Relaxed structures: WMoN2

One point defect at a time was put into WMoN2: Mo vacancy (site 1 of 2); W vacancy (site 1 of 2). The perfect cell has 32 atoms. Its lattice was held, and the atoms relaxed.

A neutral Mo vacancy (site 1 of 2) in WMoN2 (P3m1), 32-atom cell, relaxed in PBE (VASP):
{"group": "P3m1", "cell": {"a": 5.722, "c": 11.521}, "sites": [["Mo", "1a", 0, 0, 0.0183], ["Mo", "3d", 0.0021, 0.501, 0.2483], ["Mo", "3d", 0.5002, 0.0004, 0.004], ["N", "1b", "1/3", "2/3", 0.6288], ["N", "1b", "1/3", "2/3", 0.8685], ["N", "1c", "2/3", "1/3", 0.1324], ["N", "1c", "2/3", "1/3", 0.3652], ["N", "3d", 0.1668, 0.3337, 0.1266], ["N", "3d", 0.1676, 0.3351, 0.3741], ["N", "3d", 0.3334, 0.1667, 0.6327], ["N", "3d", 0.3342, 0.1671, 0.8679], ["W", "1a", 0, 0, 0.4827], ["W", "1a", 0, 0, 0.7513], ["W", "3d", 0.5008, 0.0015, 0.751], ["W", "3d", 0.5025, 0.0051, 0.4969]]}
